Computed properties of GeBiInSe4 (I-4m2)

This crystal was built from GeBiSbTe4 (I-4m2; itself made from GeSb2Te4 by substitution) by replacing Te by Se, then replacing Sb by In.

How was it computed?
PBE: plane-wave DFT (our DFT code), gave the structure
PET-OMat-S: machine-learned potential, relaxed for itself

Computing times, on virtual CPUs of a shared Intel Xeon (Granite Rapids) server
Method | k-points | One run
PBE (our DFT code) | 9×9×9 | 3.7 min on 1 CPU
r2SCAN (our DFT code) | 9×9×9 | 3.6 min on 1 CPU
HSE06 (our DFT code) | 5×5×5 | 2.9 min on 4 CPUs
PET-OMat-S | n/a | under 1 s on 1 CPU
One run is the wall time to compute the 7-atom cell from scratch, at fixed geometry with those k-points, plus any analysis of its bands, orbitals and charges, which differs between methods.

A machine-learned potential finds that this structure, once disturbed, distorts and gains at least 43 meV per atom. The density of states is a broadened average over interpolated bands, and can be 20% or more from the value at the Fermi level itself.

Where are the atoms?
data_GeBiInSe4
_symmetry_space_group_name_H-M 'I-4m2'
_symmetry_Int_Tables_number 119
_cell_length_a 5.788
_cell_length_b 5.788
_cell_length_c 11.204
_cell_angle_alpha 90
_cell_angle_beta 90
_cell_angle_gamma 90
loop_
_atom_site_label
_atom_site_fract_x
_atom_site_fract_y
_atom_site_fract_z
Ge1 0 0 0
In1 0 0 0.5
Se1 0 0.5 0.0093
Se2 0 0 0.2526
Bi1 0.5 0 0.25

What does the calculation predict?
Formation energy (eV/atom): PBE gives −0.251, PET-OMat-S gives −0.249
Volume per atom (Å³): PBE gives 26.81, PET-OMat-S gives 26.72
Density of states at E_F (states/eV per atom): PBE gives 0.22
Highest phonon at Γ (cm⁻¹): PET-OMat-S gives 143

It has no band gap in PBE, and the states at the Fermi level are mainly Se p.

What is known of its stability?
At 0 K, local-orbital LDA in the program CP2K finds it unstable, with imaginary vibration at the zone centre (down to 97i cm⁻¹).